Monoclinic CaZrMn4Si4 from first principles

CaZrMn4Si4 was modelled from CaHfMn4Si4 (C2/m; itself made from YMn2Si2 by substitution) by replacing Hf by Zr.

How was it computed?
We optimised the atoms and lattice with plane-wave PBEsol in VASP, keeping the symmetry. We then ran r2SCAN (VASP) on the result. For comparison we relaxed it with the machine-learned potential PET-OMat-S.

Computing times, on virtual CPUs of a shared server
Method | k-points | One run
PBEsol (VASP) | 9×9×5 | 3.2 min on 16 CPUs
r2SCAN (VASP) | 9×9×5 | 6.7 min on 16 CPUs
PET-OMat-S | n/a | under 1 s on 1 CPU
One run is the wall time to compute the 10-atom cell from scratch, at fixed geometry with those k-points, plus any analysis of its bands, orbitals and charges, which differs between methods.

The density of states is a broadened average over interpolated bands, and can be 20% or more from the value at the Fermi level itself. The formation energy's elemental references include antiferromagnetic fcc Mn. The spins were started parallel, and another order may lie lower.

What does the calculation predict?
Formation energy (eV/atom): PBEsol gives −0.540, PET-OMat-S gives −0.527
Spin moment per atom (μB): PBEsol gives 0.69, r2SCAN gives 0.86
Volume per atom (Å³): PBEsol gives 14.66, PET-OMat-S gives 15.15
Bulk modulus (GPa): PET-OMat-S gives 130
Density of states at E_F (states/eV per atom): PBEsol gives 0.55, r2SCAN gives 0.49

It has no band gap in PBEsol, and the states at the Fermi level are mainly Mn d.

What is known of its stability?
At 0 K, PET-OMat-S finds no imaginary vibration in a supercell of 80 atoms.

Where are the atoms?
data_CaZrMn4Si4
_symmetry_space_group_name_H-M 'C2/m'
_symmetry_Int_Tables_number 12
_cell_length_a 10.883
_cell_length_b 3.816
_cell_length_c 7.517
_cell_angle_alpha 90
_cell_angle_beta 110.07
_cell_angle_gamma 90
loop_
_atom_site_label
_atom_site_fract_x
_atom_site_fract_y
_atom_site_fract_z
Si1 0.6128 0 0.3147
Si2 0.3767 0 0.1965
Ca1 0 0 0
Mn1 0.2443 0 0.3794
Mn2 0.7481 0 0.1305
Zr1 0 0 0.5